Relaxed structures: Pt3Cu

In Pt3Cu, every Pt atom was replaced by Zn, Pd or Ag. Each began in the structure of Pt3Cu, and the atoms and the lattice relaxed within its symmetry.

Pt3Cu (P63/mmc), relaxed in r2SCAN (our DFT code):
{"group": "P6_3/mmc", "cell": {"a": 5.423, "c": 4.549}, "sites": [["Cu", "2c", "1/3", "2/3", 0.25], ["Pt", "6h", 0.1677, 0.3354, 0.75]]}

Pt3Cu (P63/mmc), relaxed in PBEsol (our DFT code):
{"group": "P6_3/mmc", "cell": {"a": 5.4, "c": 4.511}, "sites": [["Cu", "2c", "1/3", "2/3", 0.25], ["Pt", "6h", 0.1677, 0.3353, 0.75]]}

Pt3Cu (P63/mmc), relaxed in LDA (VASP):
{"group": "P6_3/mmc", "cell": {"a": 5.372, "c": 4.486}, "sites": [["Cu", "2c", "1/3", "2/3", 0.25], ["Pt", "6h", 0.1678, 0.3355, 0.75]]}

Pt3Cu (P63/mmc), relaxed in SOGGA (VASP):
{"group": "P6_3/mmc", "cell": {"a": 5.38, "c": 4.487}, "sites": [["Cu", "2c", "1/3", "2/3", 0.25], ["Pt", "6h", 0.1676, 0.3352, 0.75]]}

Pt3Cu (P63/mmc), relaxed in r2SCAN+rVV10 (VASP):
{"group": "P6_3/mmc", "cell": {"a": 5.415, "c": 4.538}, "sites": [["Cu", "2c", "1/3", "2/3", 0.25], ["Pt", "6h", 0.1678, 0.3355, 0.75]]}

Pt3Cu (P63/mmc), relaxed in HSE06 (our DFT code):
{"group": "P6_3/mmc", "cell": {"a": 5.397, "c": 4.585}, "sites": [["Cu", "2c", "1/3", "2/3", 0.25], ["Pt", "6h", 0.1673, 0.3346, 0.75]]}

Pt3Cu (P63/mmc), relaxed in HSEsol+SOC (our DFT code):
{"group": "P6_3/mmc", "cell": {"a": 5.36, "c": 4.522}, "sites": [["Cu", "2c", "1/3", "2/3", 0.25], ["Pt", "6h", 0.1673, 0.3346, 0.75]]}

Pt3Cu (P63/mmc), relaxed in WC (SIESTA):
{"group": "P6_3/mmc", "cell": {"a": 5.419, "c": 4.527}, "sites": [["Cu", "2c", "1/3", "2/3", 0.25], ["Pt", "6h", 0.1678, 0.3357, 0.75]]}

Zn3Cu (P63/mmc), relaxed in r2SCAN (our DFT code):
{"group": "P6_3/mmc", "cell": {"a": 5.384, "c": 4.195}, "sites": [["Cu", "2c", "1/3", "2/3", 0.25], ["Zn", "6h", 0.1696, 0.3392, 0.75]]}

Zn3Cu (P63/mmc), relaxed in PBEsol (our DFT code):
{"group": "P6_3/mmc", "cell": {"a": 5.359, "c": 4.181}, "sites": [["Cu", "2c", "1/3", "2/3", 0.25], ["Zn", "6h", 0.1696, 0.3391, 0.75]]}

Zn3Cu (P63/mmc), relaxed in LDA (VASP):
{"group": "P6_3/mmc", "cell": {"a": 5.303, "c": 4.128}, "sites": [["Cu", "2c", "1/3", "2/3", 0.25], ["Zn", "6h", 0.1695, 0.3389, 0.75]]}

Zn3Cu (P63/mmc), relaxed in SOGGA (VASP):
{"group": "P6_3/mmc", "cell": {"a": 5.339, "c": 4.179}, "sites": [["Cu", "2c", "1/3", "2/3", 0.25], ["Zn", "6h", 0.1694, 0.3387, 0.75]]}

Zn3Cu (P63/mmc), relaxed in r2SCAN+rVV10 (VASP):
{"group": "P6_3/mmc", "cell": {"a": 5.369, "c": 4.186}, "sites": [["Cu", "2c", "1/3", "2/3", 0.25], ["Zn", "6h", 0.1695, 0.339, 0.75]]}

Zn3Cu (P63/mmc), relaxed in HSE06 (our DFT code):
{"group": "P6_3/mmc", "cell": {"a": 5.415, "c": 4.331}, "sites": [["Cu", "2c", "1/3", "2/3", 0.25], ["Zn", "6h", 0.1694, 0.3388, 0.75]]}

Zn3Cu (P63/mmc), relaxed in HSEsol+SOC (our DFT code):
{"group": "P6_3/mmc", "cell": {"a": 5.332, "c": 4.272}, "sites": [["Cu", "2c", "1/3", "2/3", 0.25], ["Zn", "6h", 0.1693, 0.3387, 0.75]]}

Zn3Cu (P63/mmc), relaxed in WC (SIESTA):
{"group": "P6_3/mmc", "cell": {"a": 5.286, "c": 4.158}, "sites": [["Cu", "2c", "1/3", "2/3", 0.25], ["Zn", "6h", 0.1688, 0.3376, 0.75]]}

Pd3Cu (P63/mmc), relaxed in SOGGA (VASP):
{"group": "P6_3/mmc", "cell": {"a": 5.34, "c": 4.429}, "sites": [["Cu", "2c", "1/3", "2/3", 0.25], ["Pd", "6h", 0.1681, 0.3362, 0.75]]}

Pd3Cu (P63/mmc), relaxed in r2SCAN+rVV10 (VASP):
{"group": "P6_3/mmc", "cell": {"a": 5.384, "c": 4.475}, "sites": [["Cu", "2c", "1/3", "2/3", 0.25], ["Pd", "6h", 0.1683, 0.3366, 0.75]]}

Pd3Cu (P63/mmc), relaxed in HSE06 (our DFT code):
{"group": "P6_3/mmc", "cell": {"a": 5.392, "c": 4.539}, "sites": [["Cu", "2c", "1/3", "2/3", 0.25], ["Pd", "6h", 0.1682, 0.3365, 0.75]]}

Pd3Cu (P63/mmc), relaxed in HSEsol+SOC (our DFT code):
{"group": "P6_3/mmc", "cell": {"a": 5.33, "c": 4.483}, "sites": [["Cu", "2c", "1/3", "2/3", 0.25], ["Pd", "6h", 0.1682, 0.3364, 0.75]]}

Pd3Cu (P63/mmc), relaxed in WC (SIESTA):
{"group": "P6_3/mmc", "cell": {"a": 5.38, "c": 4.46}, "sites": [["Cu", "2c", "1/3", "2/3", 0.25], ["Pd", "6h", 0.1681, 0.3362, 0.75]]}

Ag3Cu (P63/mmc), relaxed in LDA (VASP):
{"group": "P6_3/mmc", "cell": {"a": 5.526, "c": 4.506}, "sites": [["Ag", "6h", 0.1692, 0.3383, 0.75], ["Cu", "2c", "1/3", "2/3", 0.25]]}

Ag3Cu (P63/mmc), relaxed in SOGGA (VASP):
{"group": "P6_3/mmc", "cell": {"a": 5.566, "c": 4.537}, "sites": [["Ag", "6h", 0.1691, 0.3382, 0.75], ["Cu", "2c", "1/3", "2/3", 0.25]]}

Ag3Cu (P63/mmc), relaxed in r2SCAN+rVV10 (VASP):
{"group": "P6_3/mmc", "cell": {"a": 5.64, "c": 4.565}, "sites": [["Ag", "6h", 0.1694, 0.3389, 0.75], ["Cu", "2c", "1/3", "2/3", 0.25]]}

Ag3Cu (P63/mmc), relaxed in HSE06 (our DFT code):
{"group": "P6_3/mmc", "cell": {"a": 5.756, "c": 4.585}, "sites": [["Ag", "6h", 0.1696, 0.3391, 0.75], ["Cu", "2c", "1/3", "2/3", 0.25]]}

Ag3Cu (P63/mmc), relaxed in HSEsol+SOC (our DFT code):
{"group": "P6_3/mmc", "cell": {"a": 5.661, "c": 4.512}, "sites": [["Ag", "6h", 0.1695, 0.339, 0.75], ["Cu", "2c", "1/3", "2/3", 0.25]]}

Ag3Cu (P63/mmc), relaxed in WC (SIESTA):
{"group": "P6_3/mmc", "cell": {"a": 5.598, "c": 4.554}, "sites": [["Ag", "6h", 0.1693, 0.3386, 0.75], ["Cu", "2c", "1/3", "2/3", 0.25]]}

Ag3Cu (P63/mmc), held on the lattice of Pt3Cu, relaxed in r2SCAN (our DFT code):
{"group": "P6_3/mmc", "cell": {"a": 5.423, "c": 4.549}, "sites": [["Ag", "6h", 0.1688, 0.3376, 0.75], ["Cu", "2c", "1/3", "2/3", 0.25]]}

Ag3Cu (P63/mmc), held on the lattice of Pt3Cu, relaxed in PBEsol (our DFT code):
{"group": "P6_3/mmc", "cell": {"a": 5.4, "c": 4.511}, "sites": [["Ag", "6h", 0.1687, 0.3375, 0.75], ["Cu", "2c", "1/3", "2/3", 0.25]]}

Ag3Cu (P63/mmc), held on the lattice of Pt3Cu, relaxed in LDA (VASP):
{"group": "P6_3/mmc", "cell": {"a": 5.372, "c": 4.486}, "sites": [["Ag", "6h", 0.1687, 0.3375, 0.75], ["Cu", "2c", "1/3", "2/3", 0.25]]}

Ag3Cu (P63/mmc), held on the lattice of Pt3Cu, relaxed in SOGGA (VASP):
{"group": "P6_3/mmc", "cell": {"a": 5.38, "c": 4.487}, "sites": [["Ag", "6h", 0.1687, 0.3374, 0.75], ["Cu", "2c", "1/3", "2/3", 0.25]]}

Ag3Cu (P63/mmc), held on the lattice of Pt3Cu, relaxed in r2SCAN+rVV10 (VASP):
{"group": "P6_3/mmc", "cell": {"a": 5.415, "c": 4.538}, "sites": [["Ag", "6h", 0.1688, 0.3376, 0.75], ["Cu", "2c", "1/3", "2/3", 0.25]]}

Ag3Cu (P63/mmc), held on the lattice of Pt3Cu, relaxed in HSE06 (our DFT code):
{"group": "P6_3/mmc", "cell": {"a": 5.397, "c": 4.585}, "sites": [["Ag", "6h", 0.1685, 0.3369, 0.75], ["Cu", "2c", "1/3", "2/3", 0.25]]}

Ag3Cu (P63/mmc), held on the lattice of Pt3Cu, relaxed in HSEsol+SOC (our DFT code):
{"group": "P6_3/mmc", "cell": {"a": 5.36, "c": 4.521}, "sites": [["Ag", "6h", 0.1685, 0.3371, 0.75], ["Cu", "2c", "1/3", "2/3", 0.25]]}

Ag3Cu (P63/mmc), held on the lattice of Pt3Cu, relaxed in WC (SIESTA):
{"group": "P6_3/mmc", "cell": {"a": 5.419, "c": 4.527}, "sites": [["Ag", "6h", 0.1688, 0.3376, 0.75], ["Cu", "2c", "1/3", "2/3", 0.25]]}
